Relaxed structures: CuInTe2

In CuInTe2, a fraction x of the Cu atoms was replaced by Ag. Every composition used one cell of 8 atoms with 2 of these sites, and the atoms and the lattice relaxed.

CuAgIn2Te4 (I-4), relaxed in PBEsol (VASP):
{"group": "I-4", "cell": {"a": 6.291, "c": 12.637}, "sites": [["Ag", "2a", 0, 0, 0], ["Cu", "2c", 0, 0.5, 0.25], ["In", "2b", 0, 0, 0.5], ["In", "2d", 0, 0.5, 0.75], ["Te", "8g", 0.2268, 0.2629, 0.1305]]}

CuAgIn2Te4 (I-4), relaxed in LDA (GPAW):
{"group": "I-4", "cell": {"a": 6.205, "c": 12.458}, "sites": [["Ag", "2a", 0, 0, 0], ["Cu", "2c", 0, 0.5, 0.25], ["In", "2b", 0, 0, 0.5], ["In", "2d", 0, 0.5, 0.75], ["Te", "8g", 0.2261, 0.2627, 0.1304]]}
